Relaxed structures: CdHgCl4

Sheets with different numbers of (100) layers were taken from layered CdHgCl4, stacked as in the bulk. Indices refer to the conventional cell of the ordered crystal (C2/m). On the hexagonal axes of the simpler crystal in which Cd and Hg aren't told apart, (100) is of the type {0001}. Each sheet stands free in vacuum, and its atoms and in-plane lattice relaxed.

A sheet of CdHgCl4 (C2/m), 1 layer, relaxed in PBE+D3(BJ) (Quantum ESPRESSO):
6
Lattice="6.7311 0 0 0 3.8782 0 0 0 15.9272" pbc="T T F"
Cl 2.211 0 6.487
Cl 5.648 1.939 6.5
Cd 0 0 7.964
Hg 3.366 1.939 7.964
Cl 4.52 0 9.441
Cl 1.083 1.939 9.427

A sheet of CdHgCl4 (C2/m), 2 layers, relaxed in PBE+D3(BJ) (Quantum ESPRESSO):
12
Lattice="6.7395 0 0 0 3.8827 0 0 0 21.7444" pbc="T T F"
Cl 2.215 0 6.463
Cl 5.654 1.941 6.475
Cd 0.001 0 7.935
Hg 3.37 1.941 7.94
Cl 4.528 0 9.403
Cl 1.085 1.941 9.387
Cl 3.324 1.941 12.341
Cl 0.028 0 12.357
Hg 4.482 0 13.805
Cd 1.112 1.941 13.809
Cl 2.198 0 15.269
Cl 5.637 1.941 15.281
